Relaxed structures: MgZnS2

Hydrostatic pressure was applied to MgZnS2. The atoms and the lattice relaxed at each pressure.

MgZnS2 (P3m1), relaxed in PBEsol+D3(BJ) (GPAW):
{"group": "P3m1", "cell": {"a": 3.854, "c": 6.309}, "sites": [["Mg", "1a", 0, 0, 0.9975], ["S", "1a", 0, 0, 0.6121], ["S", "1b", "1/3", "2/3", 0.1326], ["Zn", "1b", "1/3", "2/3", 0.4977]]}

MgZnS2 (P3m1), relaxed in mBEEF (VASP):
{"group": "P3m1", "cell": {"a": 3.939, "c": 6.37}, "sites": [["Mg", "1a", 0, 0, 0.9992], ["S", "1a", 0, 0, 0.6133], ["S", "1b", "1/3", "2/3", 0.1269], ["Zn", "1b", "1/3", "2/3", 0.5006]]}

MgZnS2 (P3m1), at 2 GPa, relaxed in r2SCAN (VASP):
{"group": "P3m1", "cell": {"a": 3.87, "c": 6.319}, "sites": [["Mg", "1a", 0, 0, 0.9984], ["S", "1a", 0, 0, 0.6137], ["S", "1b", "1/3", "2/3", 0.1305], ["Zn", "1b", "1/3", "2/3", 0.4973]]}

MgZnS2 (P3m1), at 2 GPa, relaxed in PBEsol (VASP):
{"group": "P3m1", "cell": {"a": 3.854, "c": 6.308}, "sites": [["Mg", "1a", 0, 0, 0.9976], ["S", "1a", 0, 0, 0.6123], ["S", "1b", "1/3", "2/3", 0.1324], ["Zn", "1b", "1/3", "2/3", 0.4976]]}

MgZnS2 (P3m1), at 2 GPa, relaxed in PBEsol+D3(BJ) (GPAW):
{"group": "P3m1", "cell": {"a": 3.819, "c": 6.258}, "sites": [["Mg", "1a", 0, 0, 0.9969], ["S", "1a", 0, 0, 0.6122], ["S", "1b", "1/3", "2/3", 0.1328], ["Zn", "1b", "1/3", "2/3", 0.498]]}

MgZnS2 (P3m1), at 2 GPa, relaxed in mBEEF (VASP):
{"group": "P3m1", "cell": {"a": 3.894, "c": 6.321}, "sites": [["Mg", "1a", 0, 0, 0], ["S", "1a", 0, 0, 0.615], ["S", "1b", "1/3", "2/3", 0.128], ["Zn", "1b", "1/3", "2/3", 0.4969]]}

MgZnS2 (P3m1), at 4 GPa, relaxed in r2SCAN (VASP):
{"group": "P3m1", "cell": {"a": 3.837, "c": 6.272}, "sites": [["Mg", "1a", 0, 0, 0.998], ["S", "1a", 0, 0, 0.6138], ["S", "1b", "1/3", "2/3", 0.1307], ["Zn", "1b", "1/3", "2/3", 0.4974]]}

MgZnS2 (P3m1), at 4 GPa, relaxed in PBEsol (VASP):
{"group": "P3m1", "cell": {"a": 3.82, "c": 6.261}, "sites": [["Mg", "1a", 0, 0, 0.997], ["S", "1a", 0, 0, 0.6125], ["S", "1b", "1/3", "2/3", 0.1326], ["Zn", "1b", "1/3", "2/3", 0.4978]]}

MgZnS2 (P3m1), at 4 GPa, relaxed in PBEsol+D3(BJ) (GPAW):
{"group": "P3m1", "cell": {"a": 3.787, "c": 6.213}, "sites": [["Mg", "1a", 0, 0, 0.9964], ["S", "1a", 0, 0, 0.6124], ["S", "1b", "1/3", "2/3", 0.1329], ["Zn", "1b", "1/3", "2/3", 0.4982]]}

MgZnS2 (P3m1), at 4 GPa, relaxed in mBEEF (VASP):
{"group": "P3m1", "cell": {"a": 3.865, "c": 6.27}, "sites": [["Mg", "1a", 0, 0, 0.0002], ["S", "1a", 0, 0, 0.6153], ["S", "1b", "1/3", "2/3", 0.1281], ["Zn", "1b", "1/3", "2/3", 0.4962]]}

MgZnS2 (P3m1), at 8 GPa, relaxed in r2SCAN (VASP):
{"group": "P3m1", "cell": {"a": 3.78, "c": 6.189}, "sites": [["Mg", "1a", 0, 0, 0.9972], ["S", "1a", 0, 0, 0.614], ["S", "1b", "1/3", "2/3", 0.131], ["Zn", "1b", "1/3", "2/3", 0.4978]]}

MgZnS2 (P3m1), at 8 GPa, relaxed in PBEsol (VASP):
{"group": "P3m1", "cell": {"a": 3.762, "c": 6.179}, "sites": [["Mg", "1a", 0, 0, 0.996], ["S", "1a", 0, 0, 0.6127], ["S", "1b", "1/3", "2/3", 0.1329], ["Zn", "1b", "1/3", "2/3", 0.4982]]}

MgZnS2 (P3m1), at 8 GPa, relaxed in PBEsol+D3(BJ) (GPAW):
{"group": "P3m1", "cell": {"a": 3.732, "c": 6.135}, "sites": [["Mg", "1a", 0, 0, 0.9954], ["S", "1a", 0, 0, 0.6126], ["S", "1b", "1/3", "2/3", 0.1332], ["Zn", "1b", "1/3", "2/3", 0.4986]]}

MgZnS2 (P3m1), at 8 GPa, relaxed in mBEEF (VASP):
{"group": "P3m1", "cell": {"a": 3.79, "c": 6.202}, "sites": [["Mg", "1a", 0, 0, 0.9978], ["S", "1a", 0, 0, 0.6153], ["S", "1b", "1/3", "2/3", 0.1293], ["Zn", "1b", "1/3", "2/3", 0.4975]]}
